Relaxed structures: HfSiO4

In HfSiO4, one O atom in 24 was replaced by C, Ge or Br. All runs used one cell of 36 atoms, in which the atoms and the lattice relaxed.

C substituting for O in HfSiO4 (I41/amd), 1 in 24, spin-polarized, relaxed in r2SCAN (VASP):
36
Lattice="0 6.6018 0.0346 6.5509 0 0 -3.2755 -3.3478 -9.027" pbc="T T T"
Si 0 0.043 -8.922
O -1.223 3.214 -8.572
O 1.223 3.214 -8.572
O -1.22 0.103 -7.855
O 1.22 0.103 -7.855
Hf 3.275 -0.022 -7.494
Si 0 3.288 -7.5
O 3.275 -2.102 -7.109
O 3.275 2.055 -7.081
O 0 -2.074 -6.473
O 0 2.099 -6.375
Hf 0 0.006 -5.991
Si 3.275 3.276 -6.01
O 2.062 -0.033 -5.587
O 4.489 -0.033 -5.587
O 2.065 3.276 -4.916
O 4.486 3.276 -4.916
Si 3.275 -0.031 -4.519
Hf 0 3.281 -4.503
O 0 -1.248 -4.106
O 0 1.197 -4.083
O 3.275 -1.268 -3.465
O 3.275 1.189 -3.449
Si 0 -0.035 -3.019
Hf 3.275 3.26 -3.038
O 1.217 3.271 -2.574
O 5.334 3.271 -2.574
O 1.21 -0.042 -1.938
O 5.341 -0.042 -1.938
Hf 3.275 -0.111 -1.577
Si 0 3.286 -1.485
O 3.275 4.479 -1.092
C 3.275 1.949 -0.922
O 0 2.074 -0.4
O 0 4.509 -0.406
Hf 0 6.592 0.022

C substituting for O in HfSiO4 (I41/amd), 1 in 24, spin-polarized, relaxed in PBEsol (VASP):
36
Lattice="0 6.6032 0.0388 6.5582 0 0 -3.2791 -3.3543 -9.0201" pbc="T T T"
Si 0 0.029 -8.912
O -1.223 3.216 -8.578
O 1.223 3.216 -8.578
O -1.223 0.101 -7.835
O 1.223 0.101 -7.835
Hf 3.279 -0.029 -7.487
Si 0 3.291 -7.492
O 3.279 -2.108 -7.115
O 3.279 2.05 -7.087
O 0 -2.074 -6.454
O 0 2.097 -6.362
Hf 0 0.007 -5.984
Si 3.279 3.269 -6
O 2.063 -0.037 -5.591
O 4.495 -0.037 -5.591
O 2.066 3.269 -4.899
O 4.492 3.269 -4.899
Si 3.279 -0.038 -4.514
Hf 0 3.281 -4.496
O 0 -1.25 -4.113
O 0 1.197 -4.09
O 3.279 -1.277 -3.452
O 3.279 1.183 -3.431
Si 0 -0.035 -3.016
Hf 3.279 3.253 -3.027
O 1.219 3.269 -2.58
O 5.34 3.269 -2.58
O 1.212 -0.041 -1.924
O 5.347 -0.041 -1.924
Hf 3.279 -0.112 -1.575
Si 0 3.288 -1.48
O 3.279 4.473 -1.1
C 3.279 1.945 -0.929
O 0 2.076 -0.384
O 0 4.513 -0.392
Hf 0 6.595 0.025

Ge substituting for O in HfSiO4 (I41/amd), 1 in 24, relaxed in r2SCAN (VASP):
36
Lattice="0.0963 6.6928 0.1116 6.5585 0.0951 -0.0644 -3.2395 -3.5457 -9.1991" pbc="T T T"
Hf 3.355 3.209 -9.128
Si 0.004 0.165 -8.96
O 1.119 -3.348 -8.885
O -1.325 3.044 -8.386
O 1.256 0.027 -7.941
O -1.179 0.293 -7.835
Hf 3.312 -0.057 -7.623
Si 0.054 3.294 -7.599
O 3.208 -2.148 -7.261
O 3.156 2.055 -7.192
O -0.007 -2.16 -6.613
O 0.23 2.11 -6.447
Hf 0.064 -0.026 -6.078
Si 3.313 3.284 -6.132
O 4.554 -0.083 -5.756
O 2.124 -0.1 -5.711
O 4.607 3.243 -5.114
O 2.175 3.318 -4.93
Si 3.359 -0.066 -4.68
Hf 0.098 3.274 -4.654
O 0.054 -1.336 -4.222
O 0.111 1.141 -4.153
O 3.403 1.177 -3.648
O 3.482 5.375 -3.521
Hf 3.513 3.294 -3.191
Si 0.11 -0.129 -3.103
O 5.583 3.407 -2.738
O 1.51 3.17 -2.271
O 5.462 0.02 -2.064
O 1.31 -0.254 -2.043
Hf 3.42 -0.157 -1.82
Si 0.084 3.302 -1.417
Ge 2.723 2.03 -1.006
O 3.485 4.746 -0.957
O -0.083 2.074 -0.355
O 0.01 4.531 -0.329

Ge substituting for O in HfSiO4 (I41/amd), 1 in 24, relaxed in PBEsol (VASP):
36
Lattice="0.0979 6.6815 0.1044 6.5713 0.0964 -0.0655 -3.2448 -3.5312 -9.1542" pbc="T T T"
Hf 3.36 3.217 -9.079
Si 0.01 0.166 -8.956
O 1.199 3.329 -8.771
O -1.336 3.021 -8.34
O 1.263 0.048 -7.918
O -1.169 0.334 -7.808
Hf 3.326 -0.041 -7.599
Si 0.054 3.292 -7.566
O 3.208 -2.137 -7.238
O 3.145 2.063 -7.169
O 0.002 -2.142 -6.578
O 0.247 2.113 -6.404
Hf 0.072 -0.014 -6.064
Si 3.32 3.289 -6.093
O 4.572 -0.059 -5.752
O 2.135 -0.081 -5.701
O 4.62 3.244 -5.074
O 2.185 3.324 -4.88
Si 3.376 -0.044 -4.664
Hf 0.103 3.271 -4.621
O 0.051 -1.333 -4.217
O 0.128 1.145 -4.141
O 3.408 -1.304 -3.62
O 3.427 1.19 -3.602
Si 0.132 -0.131 -3.087
Hf 3.513 3.307 -3.136
O 5.582 3.399 -2.732
O 1.495 3.168 -2.284
O 1.335 -0.285 -2.024
O 5.495 0.039 -2.039
Hf 3.457 -0.143 -1.82
Si 0.074 3.305 -1.409
O 3.532 4.671 -1.072
Ge 2.618 1.978 -0.96
O 6.461 2.179 -0.396
O 0.006 4.539 -0.318

Br substituting for O in HfSiO4 (I41/amd), 1 in 24, spin-polarized, relaxed in r2SCAN (VASP):
36
Lattice="0.0003 6.7237 -0.021 6.5558 0.0003 0.0003 -3.2785 -3.3342 -9.0699" pbc="T T T"
Si -0.004 0.946 -8.666
O -1.27 3.314 -8.65
O 1.26 3.318 -8.65
O -1.239 0.223 -7.871
O 1.229 0.22 -7.872
Hf 3.273 0.023 -7.559
Si -0.005 3.266 -7.586
O 3.273 -2.103 -7.167
O 3.272 2.136 -7.156
O -0.006 -2.148 -6.53
O -0.004 2.151 -6.343
Si 3.273 3.385 -6.124
Hf -0.005 -0.064 -6.012
O 2.058 -0.037 -5.634
O 4.487 -0.038 -5.634
O 2.072 3.379 -5.003
O 4.474 3.379 -5.003
Si 3.273 -0.008 -4.577
Hf -0.005 3.336 -4.566
O -0.005 -1.267 -4.154
O -0.005 1.195 -4.108
O 3.272 -1.263 -3.522
O 3.273 1.212 -3.506
Hf 3.272 3.359 -3.177
Si -0.005 -0.048 -3.06
O 1.203 3.359 -2.666
O 5.341 3.358 -2.665
O 1.208 -0.077 -1.976
O 5.337 -0.076 -1.976
Hf 3.273 -0.197 -1.681
Si -0.006 3.34 -1.543
O 3.274 4.606 -1.21
Br 3.268 2.098 -0.855
O -0.006 2.111 -0.456
O -0.006 4.568 -0.459
Hf -0.005 6.699 -0.045
